Crystal record: TaVSn (Imma)

This crystal was built from TaVAl (Imma) by replacing Al by Sn.

Structure relaxed by r2SCAN in our DFT code. Relaxed separately: PBEsol (our DFT code).

Computing times, on virtual CPUs of a shared AMD EPYC server
Method | k-points | One run
r2SCAN (our DFT code) | 10×10×10 | 72 s on 1 CPU
PBEsol (our DFT code) | 10×10×10 | 53 s on 1 CPU
LAK (VASP) | 10×10×10 | not given
HSE06 (our DFT code) | 8×8×8 | 36 s on 8 CPUs
PBEsol+DMFT (w2dynamics) | 8×8×8 | not given
One run is the wall time to compute the 6-atom cell from scratch, at fixed geometry with those k-points, plus any analysis of its bands, orbitals and charges, which differs between methods. DMFT's k-points and times are for primitive cells, which can have fewer atoms, and one run covers its bands and all the iterations of its loop.

The plasma energy is the unscreened one, from the bands' slopes on the Fermi surface, which was sampled on a fine grid of its own, and not on the k-mesh. It is not the plasmon's energy, which is shifted by transitions between bands. Among metals that have been measured, Drude fits to optical data mostly come within 10% of such values for simple and noble metals. They are up to about 40% lower for transition metals and their compounds, and lower still for strongly correlated ones. The mean over directions is a root mean square. Spin-orbit coupling can matter with Ta: in tests on metals with 5d elements, it lowered the plasma energy by 5% typically and 17% at most. The resistivity is only the part that phonons cause in a perfect, ordered crystal, by the Boltzmann equation with harmonic phonons and no thermal expansion. In tests, half of 74 compounds measured 1.1 to 2 times r2SCAN's value, or 1.2 to 2.1 times PBEsol's, in part from their defects. A quarter measured more, carbides often several times as much, and a few about a third less than was computed. Spin-orbit coupling is left out, and can matter with Ta: in tests with Ta, W, Re, Ir and Pt, leaving it out put the resistivity 4 to 36% low. With a mean free path under about 3 nm a real metal's resistivity begins to saturate. That is left out, and may be why PBEsol puts titanium's and vanadium's about 25% high. Vanadium's is 60% high in r2SCAN, which makes its coupling too strong. The mean over directions is the inverse of the mean conductivity, and is near a polycrystal's value.

The crystal is orthorhombic (Imma). Its primitive cell in fractional coordinates:
a, b, c = 5.26, 5.26, 5.26 Å; α, β, γ = 122.05°, 115.07°, 92.61°
Sn 0.5 0 0.5
Sn 0 0 0
V 0 0.5 0
V 0 0 0.5
Ta 0.3653 0.6153 0.75
Ta 0.6347 0.3847 0.25

Method | Formation energy (eV/atom) | Volume per atom (Å³) | Resistivity from phonons at 300 K (mean over directions), in μΩ cm | Drude plasma energy (mean over directions), in eV
r2SCAN | 0.121 | 17.43 | 55.2 | 3.19
PBEsol | 0.101 | 17.08 | 75.4 | 3.11

It has no band gap in r2SCAN, and the states at the Fermi level are mainly V d and Ta d. It has none in HSE06 either. Dynamical mean-field theory (PBEsol+DMFT in w2dynamics; U = 4.9 eV and J = 0.64 eV on V d) describes the paramagnet at 600 K. Such results depend on U and J. The paramagnet is a Fermi liquid. It has a mass enhancement of 1.2 and no large unscreened d moment.

At 0 K, r2SCAN finds no imaginary vibration in a supercell of 48 atoms, though the machine-learned potential MACE-MPA-0 finds it unstable, with imaginary vibration at the zone centre (down to 55i cm⁻¹). In r2SCAN it is unstable against its elements.